Relaxed structures: Ti5Nb2Au

In Ti5Nb2Au, one Ti atom in 20 (next to 8 Ti) was replaced by Zr or W. All runs used one cell of 32 atoms, in which the atoms and the lattice relaxed.

Ti5Nb2Au (I4/mmm), relaxed in r2SCAN (our DFT code):
{"group": "I4/mmm", "cell": {"a": 6.447, "c": 6.511}, "sites": [["Au", "2b", 0, 0, 0.5], ["Nb", "4c", 0, 0.5, 0], ["Ti", "2a", 0, 0, 0], ["Ti", "8f", 0.25, 0.25, 0.25]]}

Ti5Nb2Au (I4/mmm), relaxed in PBEsol (our DFT code):
{"group": "I4/mmm", "cell": {"a": 6.375, "c": 6.458}, "sites": [["Au", "2b", 0, 0, 0.5], ["Nb", "4c", 0, 0.5, 0], ["Ti", "2a", 0, 0, 0], ["Ti", "8f", 0.25, 0.25, 0.25]]}

Ti5Nb2Au (I4/mmm), relaxed in BEEF-vdW (VASP):
{"group": "I4/mmm", "cell": {"a": 6.463, "c": 6.556}, "sites": [["Au", "2b", 0, 0, 0.5], ["Nb", "4c", 0, 0.5, 0], ["Ti", "2a", 0, 0, 0], ["Ti", "8f", 0.25, 0.25, 0.25]]}

Ti5Nb2Au (I4/mmm), relaxed in HSE06 (our DFT code):
{"group": "I4/mmm", "cell": {"a": 6.42, "c": 6.548}, "sites": [["Au", "2b", 0, 0, 0.5], ["Nb", "4c", 0, 0.5, 0], ["Ti", "2a", 0, 0, 0], ["Ti", "8f", 0.25, 0.25, 0.25]]}

Zr substituting for Ti (next to 8 Ti) in Ti5Nb2Au (I4/mmm), 1 in 20, relaxed in r2SCAN (our DFT code):
{"group": "I4/mmm", "cell": {"a": 9.139, "c": 13.068}, "sites": [["Au", "4c", 0, 0.5, 0], ["Au", "4e", 0, 0, 0.2511], ["Nb", "8f", 0.25, 0.25, 0.25], ["Nb", "8h", 0.2491, 0.2491, 0.5], ["Ti", "2b", 0, 0, 0.5], ["Ti", "4d", 0, 0.5, 0.25], ["Ti", "16n", 0, 0.2494, 0.3751], ["Ti", "16n", 0, 0.254, 0.1271], ["Zr", "2a", 0, 0, 0]]}

Zr substituting for Ti (next to 8 Ti) in Ti5Nb2Au (I4/mmm), 1 in 20, relaxed in PBEsol (our DFT code):
{"group": "I4/mmm", "cell": {"a": 9.042, "c": 12.946}, "sites": [["Au", "4c", 0, 0.5, 0], ["Au", "4e", 0, 0, 0.251], ["Nb", "8f", 0.25, 0.25, 0.25], ["Nb", "8h", 0.2481, 0.2481, 0.5], ["Ti", "2b", 0, 0, 0.5], ["Ti", "4d", 0, 0.5, 0.25], ["Ti", "16n", 0, 0.2495, 0.3751], ["Ti", "16n", 0, 0.2538, 0.1271], ["Zr", "2a", 0, 0, 0]]}

Zr substituting for Ti (next to 8 Ti) in Ti5Nb2Au (I4/mmm), 1 in 20, relaxed in BEEF-vdW (VASP):
{"group": "I4/mmm", "cell": {"a": 9.171, "c": 13.141}, "sites": [["Au", "4c", 0, 0.5, 0], ["Au", "4e", 0, 0, 0.2506], ["Nb", "8f", 0.25, 0.25, 0.25], ["Nb", "8h", 0.2486, 0.2486, 0.5], ["Ti", "2b", 0, 0, 0.5], ["Ti", "4d", 0, 0.5, 0.25], ["Ti", "16n", 0, 0.2493, 0.3751], ["Ti", "16n", 0, 0.2545, 0.1272], ["Zr", "2a", 0, 0, 0]]}

Zr substituting for Ti (next to 8 Ti) in Ti5Nb2Au (I4/mmm), 1 in 20, relaxed in HSE06 (our DFT code):
{"group": "I4/mmm", "cell": {"a": 9.096, "c": 13.156}, "sites": [["Au", "4c", 0, 0.5, 0], ["Au", "4e", 0, 0, 0.2504], ["Nb", "8f", 0.25, 0.25, 0.25], ["Nb", "8h", 0.2491, 0.2491, 0.5], ["Ti", "2b", 0, 0, 0.5], ["Ti", "4d", 0, 0.5, 0.25], ["Ti", "16n", 0, 0.2491, 0.3746], ["Ti", "16n", 0, 0.2543, 0.1266], ["Zr", "2a", 0, 0, 0]]}

W substituting for Ti (next to 8 Ti) in Ti5Nb2Au (I4/mmm), 1 in 20, relaxed in r2SCAN (our DFT code):
{"group": "I4/mmm", "cell": {"a": 9.133, "c": 12.932}, "sites": [["Au", "4c", 0, 0.5, 0], ["Au", "4e", 0, 0, 0.2495], ["Nb", "8f", 0.25, 0.25, 0.25], ["Nb", "8h", 0.241, 0.241, 0.5], ["Ti", "2b", 0, 0, 0.5], ["Ti", "4d", 0, 0.5, 0.25], ["Ti", "16n", 0, 0.2451, 0.1197], ["Ti", "16n", 0, 0.2504, 0.3729], ["W", "2a", 0, 0, 0]]}

W substituting for Ti (next to 8 Ti) in Ti5Nb2Au (I4/mmm), 1 in 20, relaxed in PBEsol (our DFT code):
{"group": "I4/mmm", "cell": {"a": 9.028, "c": 12.844}, "sites": [["Au", "4c", 0, 0.5, 0], ["Au", "4e", 0, 0, 0.2498], ["Nb", "8f", 0.25, 0.25, 0.25], ["Nb", "8h", 0.2421, 0.2421, 0.5], ["Ti", "2b", 0, 0, 0.5], ["Ti", "4d", 0, 0.5, 0.25], ["Ti", "16n", 0, 0.2456, 0.1203], ["Ti", "16n", 0, 0.2505, 0.3732], ["W", "2a", 0, 0, 0]]}

W substituting for Ti (next to 8 Ti) in Ti5Nb2Au (I4/mmm), 1 in 20, relaxed in BEEF-vdW (VASP):
{"group": "I4/mmm", "cell": {"a": 9.156, "c": 13.027}, "sites": [["Au", "4c", 0, 0.5, 0], ["Au", "4e", 0, 0, 0.2498], ["Nb", "8f", 0.25, 0.25, 0.25], ["Nb", "8h", 0.2419, 0.2419, 0.5], ["Ti", "2b", 0, 0, 0.5], ["Ti", "4d", 0, 0.5, 0.25], ["Ti", "16n", 0, 0.2456, 0.1202], ["Ti", "16n", 0, 0.2503, 0.373], ["W", "2a", 0, 0, 0]]}

W substituting for Ti (next to 8 Ti) in Ti5Nb2Au (I4/mmm), 1 in 20, relaxed in HSE06 (our DFT code):
{"group": "I4/mmm", "cell": {"a": 9.117, "c": 12.944}, "sites": [["Au", "4c", 0, 0.5, 0], ["Au", "4e", 0, 0, 0.2477], ["Nb", "8f", 0.25, 0.25, 0.25], ["Nb", "8h", 0.2389, 0.2389, 0.5], ["Ti", "2b", 0, 0, 0.5], ["Ti", "4d", 0, 0.5, 0.25], ["Ti", "16n", 0, 0.245, 0.1187], ["Ti", "16n", 0, 0.2498, 0.3723], ["W", "2a", 0, 0, 0]]}
